Relaxed structures: LaTaO4

A uniaxial stress strained LaTaO4 along [001]. Positive strain is tensile. The atoms and the rest of the lattice relaxed, so that the only stress is the imposed one.

LaTaO4 (P2/c), relaxed in WC (SIESTA):
{"group": "P2/c", "cell": {"a": 5.313, "b": 5.676, "c": 5.461, "beta": 96.86}, "sites": [["La", "2e", 0, 0.2355, 0.75], ["O", "4g", 0.2584, 0.0977, 0.1159], ["O", "4g", 0.2786, 0.4407, 0.4931], ["Ta", "2f", 0.5, 0.3176, 0.25]]}

LaTaO4 (P2/c), -1% uniaxial strain along [001], relaxed in r2SCAN (our DFT code):
{"group": "P2/c", "cell": {"a": 5.335, "b": 5.745, "c": 5.425, "beta": 96.41}, "sites": [["La", "2e", 0, 0.234, 0.75], ["O", "4g", 0.26, 0.1025, 0.1157], ["O", "4g", 0.2807, 0.4377, 0.496], ["Ta", "2f", 0.5, 0.318, 0.25]]}

LaTaO4 (P2/c), -1% uniaxial strain along [001], relaxed in PBEsol (our DFT code):
{"group": "P2/c", "cell": {"a": 5.309, "b": 5.694, "c": 5.4, "beta": 96.76}, "sites": [["La", "2e", 0, 0.2344, 0.75], ["O", "4g", 0.258, 0.0994, 0.1157], ["O", "4g", 0.279, 0.4397, 0.4952], ["Ta", "2f", 0.5, 0.3181, 0.25]]}

LaTaO4 (P2/c), -1% uniaxial strain along [001], relaxed in r2SCAN+rVV10 (our DFT code):
{"group": "P2/c", "cell": {"a": 5.324, "b": 5.708, "c": 5.413, "beta": 96.43}, "sites": [["La", "2e", 0, 0.2345, 0.75], ["O", "4g", 0.2603, 0.0998, 0.115], ["O", "4g", 0.2799, 0.4387, 0.4948], ["Ta", "2f", 0.5, 0.3169, 0.25]]}

LaTaO4 (P2/c), -1% uniaxial strain along [001], relaxed in WC (SIESTA):
{"group": "P2/c", "cell": {"a": 5.327, "b": 5.699, "c": 5.406, "beta": 96.64}, "sites": [["La", "2e", 0, 0.2356, 0.75], ["O", "4g", 0.2585, 0.0981, 0.1161], ["O", "4g", 0.2792, 0.4412, 0.4947], ["Ta", "2f", 0.5, 0.3171, 0.25]]}

LaTaO4 (P2/c), -0.5% uniaxial strain along [001], relaxed in r2SCAN (our DFT code):
{"group": "P2/c", "cell": {"a": 5.328, "b": 5.733, "c": 5.452, "beta": 96.52}, "sites": [["La", "2e", 0, 0.234, 0.75], ["O", "4g", 0.2599, 0.1023, 0.1156], ["O", "4g", 0.2804, 0.4376, 0.4951], ["Ta", "2f", 0.5, 0.3181, 0.25]]}

LaTaO4 (P2/c), -0.5% uniaxial strain along [001], relaxed in PBEsol (our DFT code):
{"group": "P2/c", "cell": {"a": 5.302, "b": 5.683, "c": 5.428, "beta": 96.88}, "sites": [["La", "2e", 0, 0.2344, 0.75], ["O", "4g", 0.2578, 0.0993, 0.1157], ["O", "4g", 0.2787, 0.4396, 0.4944], ["Ta", "2f", 0.5, 0.3184, 0.25]]}

LaTaO4 (P2/c), -0.5% uniaxial strain along [001], relaxed in r2SCAN+rVV10 (our DFT code):
{"group": "P2/c", "cell": {"a": 5.317, "b": 5.697, "c": 5.44, "beta": 96.53}, "sites": [["La", "2e", 0, 0.2344, 0.75], ["O", "4g", 0.2602, 0.0996, 0.1149], ["O", "4g", 0.2796, 0.4385, 0.4939], ["Ta", "2f", 0.5, 0.3171, 0.25]]}

LaTaO4 (P2/c), -0.5% uniaxial strain along [001], relaxed in WC (SIESTA):
{"group": "P2/c", "cell": {"a": 5.32, "b": 5.688, "c": 5.433, "beta": 96.74}, "sites": [["La", "2e", 0, 0.2356, 0.75], ["O", "4g", 0.2585, 0.0979, 0.116], ["O", "4g", 0.2789, 0.441, 0.4938], ["Ta", "2f", 0.5, 0.3173, 0.25]]}

LaTaO4 (P2/c), +0.5% uniaxial strain along [001], relaxed in r2SCAN (our DFT code):
{"group": "P2/c", "cell": {"a": 5.313, "b": 5.711, "c": 5.507, "beta": 96.72}, "sites": [["La", "2e", 0, 0.2339, 0.75], ["O", "4g", 0.2598, 0.1018, 0.1155], ["O", "4g", 0.2797, 0.4373, 0.4932], ["Ta", "2f", 0.5, 0.3185, 0.25]]}

LaTaO4 (P2/c), +0.5% uniaxial strain along [001], relaxed in PBEsol (our DFT code):
{"group": "P2/c", "cell": {"a": 5.288, "b": 5.661, "c": 5.482, "beta": 97.11}, "sites": [["La", "2e", 0, 0.2342, 0.75], ["O", "4g", 0.2576, 0.099, 0.1157], ["O", "4g", 0.2782, 0.4392, 0.4928], ["Ta", "2f", 0.5, 0.319, 0.25]]}

LaTaO4 (P2/c), +0.5% uniaxial strain along [001], relaxed in r2SCAN+rVV10 (our DFT code):
{"group": "P2/c", "cell": {"a": 5.301, "b": 5.676, "c": 5.495, "beta": 96.73}, "sites": [["La", "2e", 0, 0.2343, 0.75], ["O", "4g", 0.2601, 0.0993, 0.1147], ["O", "4g", 0.279, 0.4381, 0.4921], ["Ta", "2f", 0.5, 0.3175, 0.25]]}

LaTaO4 (P2/c), +0.5% uniaxial strain along [001], relaxed in WC (SIESTA):
{"group": "P2/c", "cell": {"a": 5.307, "b": 5.665, "c": 5.488, "beta": 96.97}, "sites": [["La", "2e", 0, 0.2354, 0.75], ["O", "4g", 0.2583, 0.0976, 0.1159], ["O", "4g", 0.2784, 0.4404, 0.4924], ["Ta", "2f", 0.5, 0.3179, 0.25]]}

LaTaO4 (P2/c), +1% uniaxial strain along [001], relaxed in r2SCAN (our DFT code):
{"group": "P2/c", "cell": {"a": 5.306, "b": 5.7, "c": 5.535, "beta": 96.81}, "sites": [["La", "2e", 0, 0.2338, 0.75], ["O", "4g", 0.2597, 0.1016, 0.1154], ["O", "4g", 0.2793, 0.4372, 0.4922], ["Ta", "2f", 0.5, 0.3186, 0.25]]}

LaTaO4 (P2/c), +1% uniaxial strain along [001], relaxed in PBEsol (our DFT code):
{"group": "P2/c", "cell": {"a": 5.281, "b": 5.65, "c": 5.509, "beta": 97.22}, "sites": [["La", "2e", 0, 0.2341, 0.75], ["O", "4g", 0.2574, 0.0989, 0.1157], ["O", "4g", 0.2779, 0.439, 0.492], ["Ta", "2f", 0.5, 0.3193, 0.25]]}

LaTaO4 (P2/c), +1% uniaxial strain along [001], relaxed in r2SCAN+rVV10 (our DFT code):
{"group": "P2/c", "cell": {"a": 5.294, "b": 5.665, "c": 5.522, "beta": 96.82}, "sites": [["La", "2e", 0, 0.2342, 0.75], ["O", "4g", 0.26, 0.0991, 0.1146], ["O", "4g", 0.2786, 0.4379, 0.4912], ["Ta", "2f", 0.5, 0.3177, 0.25]]}

LaTaO4 (P2/c), +1% uniaxial strain along [001], relaxed in WC (SIESTA):
{"group": "P2/c", "cell": {"a": 5.3, "b": 5.655, "c": 5.515, "beta": 97.09}, "sites": [["La", "2e", 0, 0.2353, 0.75], ["O", "4g", 0.2581, 0.0976, 0.116], ["O", "4g", 0.2782, 0.4402, 0.4918], ["Ta", "2f", 0.5, 0.3183, 0.25]]}

LaTaO4 (P2/c), +1% uniaxial strain along [001], other dimensions held, relaxed in r2SCAN (our DFT code):
{"group": "P2/c", "cell": {"a": 5.321, "b": 5.721, "c": 5.535, "beta": 96.69}, "sites": [["La", "2e", 0, 0.2337, 0.75], ["O", "4g", 0.2597, 0.103, 0.1157], ["O", "4g", 0.28, 0.4368, 0.4931], ["Ta", "2f", 0.5, 0.3189, 0.25]]}

LaTaO4 (P2/c), +1% uniaxial strain along [001], other dimensions held, relaxed in PBEsol (our DFT code):
{"group": "P2/c", "cell": {"a": 5.296, "b": 5.671, "c": 5.51, "beta": 97.06}, "sites": [["La", "2e", 0, 0.2339, 0.75], ["O", "4g", 0.2575, 0.1002, 0.116], ["O", "4g", 0.2785, 0.4387, 0.4928], ["Ta", "2f", 0.5, 0.3194, 0.25]]}

LaTaO4 (P2/c), +1% uniaxial strain along [001], other dimensions held, relaxed in r2SCAN+rVV10 (our DFT code):
{"group": "P2/c", "cell": {"a": 5.31, "b": 5.686, "c": 5.522, "beta": 96.7}, "sites": [["La", "2e", 0, 0.2341, 0.75], ["O", "4g", 0.26, 0.1004, 0.115], ["O", "4g", 0.2792, 0.4376, 0.492], ["Ta", "2f", 0.5, 0.3179, 0.25]]}

LaTaO4 (P2/c), +1% uniaxial strain along [001], other dimensions held, relaxed in WC (SIESTA):
{"group": "P2/c", "cell": {"a": 5.314, "b": 5.676, "c": 5.515, "beta": 96.92}, "sites": [["La", "2e", 0, 0.2352, 0.75], ["O", "4g", 0.2581, 0.0989, 0.1164], ["O", "4g", 0.2787, 0.4401, 0.4924], ["Ta", "2f", 0.5, 0.3184, 0.25]]}
